Relaxed structures: SiC

In SiC, one C atom in 20 (site 4 of 5) was replaced by B or N. All runs used one cell of 40 atoms, in which the atoms and the lattice relaxed.

B substituting for C (site 4 of 5) in SiC (R3m), 1 in 20, relaxed in LDA (Quantum ESPRESSO):
{"group": "R3m", "cell": {"a": 6.129, "c": 37.774}, "sites": [["B", "3a", 0, 0, 0.1344], ["C", "3a", 0, 0, 0.0001], ["C", "3a", 0, 0, 0.3997], ["C", "3a", 0, 0, 0.6007], ["C", "3a", 0, 0, 0.8666], ["C", "9b", 0.0004, 0.5002, 0.6], ["C", "9b", 0.0009, 0.5004, 0.9998], ["C", "9b", 0.001, 0.5005, 0.1335], ["C", "9b", 0.0029, 0.5015, 0.3992], ["C", "9b", 0.1683, 0.3367, 0.201], ["Si", "3a", 0, 0, 0.0499], ["Si", "3a", 0, 0, 0.1852], ["Si", "3a", 0, 0, 0.4497], ["Si", "3a", 0, 0, 0.6502], ["Si", "3a", 0, 0, 0.9166], ["Si", "9b", 0.0004, 0.5002, 0.6498], ["Si", "9b", 0.0006, 0.5003, 0.0494], ["Si", "9b", 0.0006, 0.5003, 0.1836], ["Si", "9b", 0.0063, 0.5032, 0.4489], ["Si", "9b", 0.1676, 0.3352, 0.2505]]}

N substituting for C (site 4 of 5) in SiC (R3m), 1 in 20, relaxed in LDA (Quantum ESPRESSO):
{"group": "R3m", "cell": {"a": 6.108, "c": 37.437}, "sites": [["C", "3a", 0, 0, 0], ["C", "3a", 0, 0, 0.1335], ["C", "3a", 0, 0, 0.4005], ["C", "3a", 0, 0, 0.5998], ["C", "9b", 0, 0.5, 0.4002], ["C", "9b", 0.0003, 0.5001, 0.9998], ["C", "9b", 0.0017, 0.5009, 0.5997], ["C", "9b", 0.1671, 0.3343, 0.1997], ["C", "9b", 0.1673, 0.3345, 0.4672], ["N", "3a", 0, 0, 0.8665], ["Si", "3a", 0, 0, 0.0835], ["Si", "3a", 0, 0, 0.3502], ["Si", "3a", 0, 0, 0.5496], ["Si", "3a", 0, 0, 0.816], ["Si", "3a", 0, 0, 0.9502], ["Si", "9b", 0.0002, 0.5001, 0.3501], ["Si", "9b", 0.1668, 0.3335, 0.1498], ["Si", "9b", 0.1669, 0.3339, 0.2832], ["Si", "9b", 0.1672, 0.3345, 0.417], ["Si", "9b", 0.17, 0.3399, 0.8833]]}
